Computed properties of ZnSc3Ru2 (P4/mmm)

ZnSc3Ru2 was built from MgSc3Ru2 (P4/mmm) by replacing Mg by Zn.

Structure relaxed by r2SCAN in our DFT code. Relaxed separately: PBEsol (our DFT code).

Computing times, on virtual CPUs of a shared AMD EPYC server
Method | k-points | One run
r2SCAN (our DFT code) | 12×12×4 | 38 s on 1 CPU
PBEsol (our DFT code) | 12×12×4 | 34 s on 1 CPU
revTPSS (VASP) | 12×12×4 | not given
HSE06 (our DFT code) | 10×10×3 | 62 s on 4 CPUs
One run is the wall time to compute the 6-atom cell from scratch, at fixed geometry with those k-points, plus any analysis of its bands, orbitals and charges, which differs between methods.

The plasma energy is the unscreened one, from the bands' slopes on the Fermi surface, which was sampled on a fine grid of its own, and not on the k-mesh. It is not the plasmon's energy, which is shifted by transitions between bands. Among metals that have been measured, Drude fits to optical data mostly come within 10% of such values for simple and noble metals. They are up to about 40% lower for transition metals and their compounds, and lower still for strongly correlated ones. The mean over directions is a root mean square. The resistivity is only the part that phonons cause in a perfect, ordered crystal, by the Boltzmann equation with harmonic phonons and no thermal expansion. In tests, half of 74 compounds measured 1.1 to 2 times r2SCAN's value, or 1.2 to 2.1 times PBEsol's, in part from their defects. A quarter measured more, carbides often several times as much, and a few about a third less than was computed. The mean over directions is the inverse of the mean conductivity, and is near a polycrystal's value.

Formation energy (eV/atom): r2SCAN gives −0.595, PBEsol gives −0.522
Volume per atom (Å³): r2SCAN gives 17.09, PBEsol gives 16.64
Resistivity from phonons at 300 K (mean over directions), in μΩ cm: r2SCAN gives 11.3, PBEsol gives 11.8
Drude plasma energy (mean over directions), in eV: r2SCAN gives 5.78, PBEsol gives 5.61

It has no band gap in r2SCAN, and the states at the Fermi level are mainly Sc d and Ru d. It has none in HSE06 either. VdW-DF2 in the program VASP disagrees on the volume per atom, giving 18.39 Å³.

At 0 K, r2SCAN finds no imaginary vibration in a supercell of 192 atoms.

The crystal is tetragonal, P4/mmm (No. 123), with a = 3.246 Å, c = 9.732 Å. Its sites are Zn 1d (1/2, 1/2, 1/2); Sc 1a (0, 0, 0), 2g (0, 0, 0.317); Ru 2h (1/2, 1/2, 0.167).